Relaxed structures: MnCoB2

The amount of Cr in MnCoB2 was varied, by putting it in place of one Mn atom in cells of 32 and 16 atoms. In each cell the atoms and the lattice relaxed.

Cr substituting for Mn in MnCoB2 (Pmc21), 12.5% Cr, spin-polarized, relaxed in PBEsol:
32
Lattice="0 3.963 5.2988 0 -3.9598 5.2964 5.9607 -3.9614 -0.0012" pbc="T T T"
B 2.986 -1.501 0.768
B 1.488 -0.56 1.145
Co 4.476 -2.496 1.907
Mn 0 -0.484 2.655
Mn 2.976 -0.49 2.651
B 0 -2.451 3.397
B 2.978 -2.462 3.419
B 0 1.496 3.424
B 1.488 -3.408 3.767
B 4.464 -3.414 3.787
B 1.497 0.547 3.788
Co 4.471 -5.402 4.55
Co 4.469 -1.474 4.556
Co 1.49 -1.441 4.552
Cr 0 -3.476 5.295
Mn 2.932 -3.472 5.296
Mn 0 0.489 5.302
Mn 3.029 0.49 5.297
B 0 -1.485 6.076
B 2.975 -1.499 6.066
B 0 2.458 6.077
B 4.463 -4.498 6.428
B 4.473 -0.558 6.442
B 1.498 -0.536 6.429
Co 1.484 -2.494 7.205
Co 4.464 -2.509 7.189
Co 1.496 1.452 7.19
Mn 2.985 -0.488 7.948
Mn 0 -0.483 7.954
B 2.983 -2.46 8.716
B 4.473 -3.407 9.064
Co 1.491 -1.473 9.853

Cr substituting for Mn in MnCoB2 (Pmc21), 25% Cr, spin-polarized, relaxed in PBEsol:
16
Lattice="-2.9622 3.9701 -0.0055 -2.9622 -3.9701 0.0055 2.9622 -0.0073 5.3051" pbc="T T T"
Cr -2.962 -3.492 0.008
B -2.962 -1.491 0.768
B -2.962 2.441 0.772
B -4.439 -0.56 1.15
B -1.485 -0.56 1.15
Co -1.488 -2.511 1.907
Co -1.474 1.459 1.901
Mn -2.962 -0.487 2.666
Mn 0 -0.488 2.654
B 0 -2.464 3.411
B 0 1.509 3.417
B -1.477 0.553 3.781
B 1.477 0.553 3.781
Co -1.48 -1.468 4.565
Co -1.482 2.503 4.56
Mn 0 0.475 5.295
